Relaxed structures: CdSnPCl

In CdSnPCl, every Sn atom was replaced by Ge or Pb. Each began in the structure of CdSnPCl, and the atoms and the lattice relaxed within its symmetry.

CdSnPCl (P3m1), unstable to distortion according to a learned potential, relaxed in LDA (CP2K):
{"group": "P3m1", "cell": {"a": 3.265, "c": 19.33}, "sites": [["Cd", "1a", 0, 0, 0.4142], ["Cd", "1b", "1/3", "2/3", 0.0876], ["Cl", "1a", 0, 0, 0.823], ["Cl", "1c", "2/3", "1/3", 0.6795], ["P", "1a", 0, 0, 0.214], ["P", "1c", "2/3", "1/3", 0.279], ["Sn", "1a", 0, 0, 0.5764], ["Sn", "1b", "1/3", "2/3", 0.9261]]}

CdGePCl (P3m1), unstable to distortion according to a learned potential, relaxed in LDA (CP2K):
{"group": "P3m1", "cell": {"a": 3.162, "c": 18.917}, "sites": [["Cd", "1a", 0, 0, 0.424], ["Cd", "1b", "1/3", "2/3", 0.0787], ["Cl", "1a", 0, 0, 0.8254], ["Cl", "1c", "2/3", "1/3", 0.6767], ["Ge", "1a", 0, 0, 0.5802], ["Ge", "1b", "1/3", "2/3", 0.922], ["P", "1a", 0, 0, 0.2128], ["P", "1c", "2/3", "1/3", 0.2802]]}

CdPbPCl (P3m1), unstable to distortion according to a learned potential, relaxed in LDA (CP2K):
{"group": "P3m1", "cell": {"a": 3.333, "c": 19.32}, "sites": [["Cd", "1a", 0, 0, 0.4104], ["Cd", "1b", "1/3", "2/3", 0.0913], ["Cl", "1a", 0, 0, 0.8221], ["Cl", "1c", "2/3", "1/3", 0.6802], ["P", "1a", 0, 0, 0.2147], ["P", "1c", "2/3", "1/3", 0.2791], ["Pb", "1a", 0, 0, 0.5755], ["Pb", "1b", "1/3", "2/3", 0.9267]]}

CdGePCl (P3m1), held on the lattice of CdSnPCl, relaxed in rev-vdW-DF2 (Quantum ESPRESSO):
{"group": "P3m1", "cell": {"a": 3.337, "c": 20.068}, "sites": [["Cd", "1a", 0, 0, 0.4233], ["Cd", "1b", "1/3", "2/3", 0.0791], ["Cl", "1a", 0, 0, 0.8351], ["Cl", "1c", "2/3", "1/3", 0.6681], ["Ge", "1a", 0, 0, 0.5773], ["Ge", "1b", "1/3", "2/3", 0.9259], ["P", "1a", 0, 0, 0.2143], ["P", "1c", "2/3", "1/3", 0.2769]]}

CdGePCl (P3m1), held on the lattice of CdSnPCl, relaxed in LDA (CP2K):
{"group": "P3m1", "cell": {"a": 3.265, "c": 19.33}, "sites": [["Cd", "1a", 0, 0, 0.4216], ["Cd", "1b", "1/3", "2/3", 0.0812], ["Cl", "1a", 0, 0, 0.8331], ["Cl", "1c", "2/3", "1/3", 0.6696], ["Ge", "1a", 0, 0, 0.5761], ["Ge", "1b", "1/3", "2/3", 0.9266], ["P", "1a", 0, 0, 0.2135], ["P", "1c", "2/3", "1/3", 0.2783]]}
